Relaxed structures: Fe3Co2Pd

In Fe3Co2Pd, every Pd atom was replaced by Mn, Ni or Pt. Each began in the structure of Fe3Co2Pd, and the atoms and the lattice relaxed within its symmetry.

Fe3Co2Ni (P-3m1), held on the lattice of Fe3Co2Pd, spin-polarized, relaxed in PBEsol (GPAW):
{"group": "P-3m1", "cell": {"a": 4.051, "c": 5.038}, "sites": [["Co", "2d", "1/3", "2/3", 0.1704], ["Fe", "1a", 0, 0, 0], ["Fe", "2d", "1/3", "2/3", 0.6713], ["Ni", "1b", 0, 0, 0.5]]}
